Relaxed structures: In6PAs3Sb2

Biaxial strain was applied to In6PAs3Sb2 in the (0001) plane. Positive strain is tensile. The atoms and the rest of the lattice relaxed, so that the only stress is the imposed one.

In6PAs3Sb2 (P3m1), -2.4% biaxial strain in the (0001) plane, relaxed in PBE (doubtful: the k-mesh, or the interpolation on it, may be too coarse):
{"group": "P3m1", "cell": {"a": 3.967, "c": 21.627}, "sites": [["As", "1a", 0, 0, 0.9964], ["As", "1c", "2/3", "1/3", 0.3397], ["As", "1c", "2/3", "1/3", 0.8355], ["In", "1a", 0, 0, 0.2666], ["In", "1a", 0, 0, 0.7614], ["In", "1b", "1/3", "2/3", 0.4212], ["In", "1b", "1/3", "2/3", 0.916], ["In", "1c", "2/3", "1/3", 0.0705], ["In", "1c", "2/3", "1/3", 0.5639], ["P", "1a", 0, 0, 0.4962], ["Sb", "1b", "1/3", "2/3", 0.1685], ["Sb", "1b", "1/3", "2/3", 0.664]]}

In6PAs3Sb2 (P3m1), -1.2% biaxial strain in the (0001) plane, relaxed in PBE (doubtful: the k-mesh, or the interpolation on it, may be too coarse):
{"group": "P3m1", "cell": {"a": 4.015, "c": 21.348}, "sites": [["As", "1a", 0, 0, 0.9968], ["As", "1c", "2/3", "1/3", 0.3393], ["As", "1c", "2/3", "1/3", 0.8353], ["In", "1a", 0, 0, 0.2663], ["In", "1a", 0, 0, 0.7615], ["In", "1b", "1/3", "2/3", 0.4209], ["In", "1b", "1/3", "2/3", 0.9161], ["In", "1c", "2/3", "1/3", 0.0706], ["In", "1c", "2/3", "1/3", 0.5644], ["P", "1a", 0, 0, 0.4965], ["Sb", "1b", "1/3", "2/3", 0.1683], ["Sb", "1b", "1/3", "2/3", 0.6642]]}

In6PAs3Sb2 (P3m1), +1.2% biaxial strain in the (0001) plane, relaxed in PBE (doubtful: the k-mesh, or the interpolation on it, may be too coarse):
{"group": "P3m1", "cell": {"a": 4.113, "c": 20.772}, "sites": [["As", "1a", 0, 0, 0.9973], ["As", "1c", "2/3", "1/3", 0.3385], ["As", "1c", "2/3", "1/3", 0.8349], ["In", "1a", 0, 0, 0.2652], ["In", "1a", 0, 0, 0.7605], ["In", "1b", "1/3", "2/3", 0.4208], ["In", "1b", "1/3", "2/3", 0.916], ["In", "1c", "2/3", "1/3", 0.0714], ["In", "1c", "2/3", "1/3", 0.5658], ["P", "1a", 0, 0, 0.4971], ["Sb", "1b", "1/3", "2/3", 0.1681], ["Sb", "1b", "1/3", "2/3", 0.6645]]}

In6PAs3Sb2 (P3m1), +2.4% biaxial strain in the (0001) plane, relaxed in PBE (doubtful: the k-mesh, or the interpolation on it, may be too coarse):
{"group": "P3m1", "cell": {"a": 4.162, "c": 20.484}, "sites": [["As", "1a", 0, 0, 0.9975], ["As", "1c", "2/3", "1/3", 0.3382], ["As", "1c", "2/3", "1/3", 0.8346], ["In", "1a", 0, 0, 0.2646], ["In", "1a", 0, 0, 0.7598], ["In", "1b", "1/3", "2/3", 0.4209], ["In", "1b", "1/3", "2/3", 0.916], ["In", "1c", "2/3", "1/3", 0.072], ["In", "1c", "2/3", "1/3", 0.5665], ["P", "1a", 0, 0, 0.4974], ["Sb", "1b", "1/3", "2/3", 0.1681], ["Sb", "1b", "1/3", "2/3", 0.6645]]}

In6PAs3Sb2 (P3m1), +2.4% biaxial strain in the (0001) plane, other dimensions held, relaxed in PBE (doubtful: the k-mesh, or the interpolation on it, may be too coarse):
{"group": "P3m1", "cell": {"a": 4.162, "c": 21.055}, "sites": [["As", "1a", 0, 0, 0.9976], ["As", "1c", "2/3", "1/3", 0.3381], ["As", "1c", "2/3", "1/3", 0.8347], ["In", "1a", 0, 0, 0.2659], ["In", "1a", 0, 0, 0.7614], ["In", "1b", "1/3", "2/3", 0.4207], ["In", "1b", "1/3", "2/3", 0.9161], ["In", "1c", "2/3", "1/3", 0.0706], ["In", "1c", "2/3", "1/3", 0.5649], ["P", "1a", 0, 0, 0.4974], ["Sb", "1b", "1/3", "2/3", 0.1681], ["Sb", "1b", "1/3", "2/3", 0.6647]]}
